Relaxed structures: Ga3Al2AsSb4

In Ga3Al2AsSb4, a fraction x of the Ga atoms was replaced by In. Every composition used one cell of 20 atoms with 6 of these sites, and the atoms and the lattice relaxed.

InGa2Al2AsSb4 (C2), relaxed in PBEsol:
{"group": "C2", "cell": {"a": 6.134, "b": 30.396, "c": 6.133, "beta": 90.09}, "sites": [["Al", "2a", 0, 0.0074, 0], ["Al", "2a", 0, 0.8001, 0], ["Al", "2b", 0, 0.2998, 0.5], ["Al", "2b", 0, 0.5065, 0.5], ["As", "4c", 0.2465, 0.5498, 0.7502], ["Ga", "2a", 0, 0.1948, 0], ["Ga", "2a", 0, 0.5939, 0], ["Ga", "2b", 0, 0.093, 0.5], ["Ga", "2b", 0, 0.9049, 0.5], ["In", "2a", 0, 0.4023, 0], ["In", "2b", 0, 0.6977, 0.5], ["Sb", "4c", 0.2359, 0.2496, 0.2352], ["Sb", "4c", 0.2362, 0.8504, 0.2645], ["Sb", "4c", 0.2414, 0.9568, 0.7429], ["Sb", "4c", 0.2421, 0.1432, 0.7566]]}

In2GaAl2AsSb4 (C2), relaxed in PBEsol:
{"group": "C2", "cell": {"a": 6.209, "b": 30.809, "c": 6.215, "beta": 90.12}, "sites": [["Al", "2a", 0, 0.0076, 0], ["Al", "2a", 0, 0.7979, 0], ["Al", "2b", 0, 0.2992, 0.5], ["Al", "2b", 0, 0.5068, 0.5], ["As", "4c", 0.2374, 0.5485, 0.7588], ["Ga", "2a", 0, 0.1973, 0], ["Ga", "2a", 0, 0.5937, 0], ["In", "2a", 0, 0.4033, 0], ["In", "2b", 0, 0.0942, 0.5], ["In", "2b", 0, 0.6972, 0.5], ["In", "2b", 0, 0.903, 0.5], ["Sb", "4c", 0.2378, 0.2494, 0.2425], ["Sb", "4c", 0.2476, 0.9587, 0.7488], ["Sb", "4c", 0.2479, 0.8475, 0.25], ["Sb", "4c", 0.2495, 0.6457, 0.229]]}

In5GaAl4As2Sb8 (C2), relaxed in PBEsol:
{"group": "C2", "cell": {"a": 6.248, "b": 31.052, "c": 6.248, "beta": 90.14}, "sites": [["Al", "2a", 0, 0.0065, 0], ["Al", "2a", 0, 0.8013, 0], ["Al", "2b", 0, 0.3, 0.5], ["Al", "2b", 0, 0.5064, 0.5], ["As", "4c", 0.2392, 0.0471, 0.2608], ["Ga", "2b", 0, 0.0915, 0.5], ["In", "2a", 0, 0.197, 0], ["In", "2a", 0, 0.4026, 0], ["In", "2a", 0, 0.5922, 0], ["In", "2b", 0, 0.6975, 0.5], ["In", "2b", 0, 0.9051, 0.5], ["Sb", "4c", 0.2391, 0.1428, 0.7382], ["Sb", "4c", 0.2463, 0.4587, 0.2459], ["Sb", "4c", 0.2486, 0.7524, 0.753], ["Sb", "4c", 0.2488, 0.849, 0.2536]]}
